Orthorhombic Pt5Zn3 from first principles

Pt5Zn3 was modelled from Pt5Al3 (Pbam) by replacing Al by Zn.

Method
The geometry is from r2SCAN (500 eV cutoff) under symmetry constraints. Values from the hybrid HSE06, PBEsol and the machine-learned potential PET-OMAD-S follow a separate relaxation.

Computing times, on virtual CPUs of a shared AMD EPYC server
Method | k-points | One run
r2SCAN | 6×3×8 | 1.9 min on 1 CPU
PBEsol | 6×3×8 | 78 s on 1 CPU
r2SCAN+SOC | 6×3×8 | 96 s on 4 CPUs
HSE06 | 6×3×8 | 68 s on 12 CPUs
HSE03 | 6×3×8 | 58 s on 12 CPUs
PET-OMAD-S | n/a | under 1 s on 1 CPU
One run is the wall time to compute the 16-atom cell from scratch, at fixed geometry with those k-points, plus any analysis of its bands, orbitals and charges, which differs between methods.

HSE06 tends to make a metal's bands too wide and its moments too large, so a GGA is often nearer to measurement. The density of states is a broadened average over interpolated bands, and can be 20% or more from the value at the Fermi level itself.

Structure
data_Pt5Zn3
_symmetry_space_group_name_H-M 'Pbam'
_symmetry_Int_Tables_number 55
_cell_length_a 5.432
_cell_length_b 10.784
_cell_length_c 3.962
_cell_angle_alpha 90
_cell_angle_beta 90
_cell_angle_gamma 90
loop_
_atom_site_label
_atom_site_fract_x
_atom_site_fract_y
_atom_site_fract_z
Zn1 0 0.5 0
Zn2 0.2906 0.3664 0.5
Pt1 0 0 0
Pt2 0.0419 0.2578 0
Pt3 0.2845 0.1138 0.5

Properties
Property | r2SCAN | HSE06 | PBEsol | PET-OMAD-S
Formation energy (eV/atom) | −0.485 | −0.572 | −0.431 | −0.438
Volume per atom (Å³) | 14.51 | 14.56 | 14.29 | 14.25
Bulk modulus (GPa) | 212 | n/a | 221 | 204
Density of states within 0.4 eV of E_F (states/eV per atom) | 0.49 | 0.38 | 0.54 | n/a
Shear modulus (GPa) | 70 | n/a | 73 | 63
Debye temperature from elasticity (K) | 280 | n/a | 285 | 266
Highest phonon at Γ (cm⁻¹) | n/a | n/a | 221 | 219

It has no band gap in r2SCAN, and the states at the Fermi level are mainly Pt d. It has none in HSE06 or HSE03 either.

Stability
At 0 K, PBEsol finds no imaginary vibration at the zone centre.